Computed properties of Hf3Nb3C4 (P3m1)

This crystal was modelled from Ti3V3C4 (P3m1; itself made from Ti3C2 by substitution) by replacing V by Nb, then replacing Ti by Hf.

Structure relaxed by LDA in a DFT program. Relaxed separately: the machine-learned potential PET-OMAD-S and r2SCAN.

Computing times, on virtual CPUs of a shared Intel Xeon (Granite Rapids) server
Method | k-points | One run
LDA | 13×13×2 | 2.2 min on 1 CPU
r2SCAN | 13×13×2 | 75 s on 1 CPU
PET-OMAD-S | n/a | under 1 s on 1 CPU
One run is the wall time to compute the 10-atom cell from scratch, at fixed geometry with those k-points, plus any analysis of its bands, orbitals and charges, which differs between methods.

A machine-learned potential finds that this structure, once disturbed, distorts and gains at least 119 meV per atom. The density of states is a broadened average over interpolated bands, and can be 20% or more from the value at the Fermi level itself. The formation energy's elemental references include diamond-cubic C.

data_Hf3Nb3C4
_symmetry_space_group_name_H-M 'P3m1'
_symmetry_Int_Tables_number 156
_cell_length_a 3.172
_cell_length_b 3.172
_cell_length_c 15.629
_cell_angle_alpha 90
_cell_angle_beta 90
_cell_angle_gamma 120
loop_
_atom_site_label
_atom_site_fract_x
_atom_site_fract_y
_atom_site_fract_z
C1 0.6667 0.3333 0.9146
C2 0.3333 0.6667 0.4107
C3 0.6667 0.3333 0.5874
C4 0.3333 0.6667 0.0821
Hf1 0.6667 0.3333 0.1583
Hf2 0.3333 0.6667 0.6625
Hf3 0 0 0.4991
Nb1 0.3333 0.6667 0.8458
Nb2 0.6667 0.3333 0.3402
Nb3 0 0 0.9993

Method | Formation energy (eV/atom) | Volume per atom (Å³) | Density of states at E_F (states/eV per atom)
LDA | −0.582 | 13.62 | 0.57
PET-OMAD-S | −0.602 | 14.03 | n/a
r2SCAN | −0.650 | 14.27 | 0.60

It has no band gap in LDA, and the states at the Fermi level are mainly Nb d and Hf d.

At 0 K, PET-OMAD-S finds it unstable, with imaginary vibration at the zone centre (down to 37i cm⁻¹).